Monoclinic Ti4RuIrSi4 from first principles

This crystal was built from Ti2IrSi2 (Immm) by replacing 50% of the Ir by Ru in an ordered pattern.

Method
The geometry is from r2SCAN (our DFT code, 500 eV cutoff) under symmetry constraints. Values from the hybrid HSE06 (our DFT code) and PBEsol (our DFT code) follow a separate relaxation.

Computing times, on virtual CPUs of a shared AMD EPYC server
Method | k-points | One run
r2SCAN (our DFT code) | 6×6×5 | 49 s on 1 CPU
r2SCAN (VASP) | 6×6×5 | not given
PBEsol (our DFT code) | 6×6×5 | 44 s on 1 CPU
LAK (VASP) | 6×6×5 | not given
HSE06 (our DFT code) | 6×6×5 | 65 s on 4 CPUs
HISS (our DFT code) | 6×6×5 | 70 s on 4 CPUs
One run is the wall time to compute the 10-atom cell from scratch, at fixed geometry with those k-points, plus any analysis of its bands, orbitals and charges, which differs between methods.

HSE06 tends to make a metal's bands too wide and its moments too large, so a GGA is often nearer to measurement. The density of states is a broadened average over interpolated bands, and can be 20% or more from the value at the Fermi level itself.

Structure
The crystal is monoclinic (C2/m). Its primitive cell in JSON:
{"lattice_angstrom": [[-1.8812, 2.5518, 3.8246], [1.8812, -2.5518, 3.8246], [3.7657, 5.106, 0.0]], "species": ["Si", "Si", "Si", "Si", "Ti", "Ti", "Ti", "Ti", "Ru", "Ir"], "fractional": [[0.1356, 0.8644, 0.1384], [0.6389, 0.3611, 0.6355], [0.3644, 0.6356, 0.3616], [0.8611, 0.1389, 0.8645], [0.2955, 0.2978, 0.0013], [0.7978, 0.7955, 0.4987], [0.7022, 0.7045, 0.0013], [0.2045, 0.2022, 0.4987], [0.75, 0.25, 0.25], [0.25, 0.75, 0.75]]}

Stability
At 0 K, r2SCAN finds no imaginary vibration at the zone centre.

Properties
Property | Method and value
Formation energy (eV/atom) | r2SCAN gives −0.819, HSE06 gives −0.861, PBEsol gives −0.826
Volume per atom (Å³) | r2SCAN gives 14.70, HSE06 gives 14.54, PBEsol gives 14.50
Bulk modulus (GPa) | HSE06 gives 196, PBEsol gives 188
Density of states within 0.4 eV of E_F (states/eV per atom) | r2SCAN gives 0.69, HSE06 gives 0.54, PBEsol gives 0.73

It has no band gap in r2SCAN, and the states at the Fermi level are mainly Ti d. It has none in HSE06 or HISS either. VdW-DF2 in the program VASP disagrees on the formation energy, giving −0.514 eV/atom.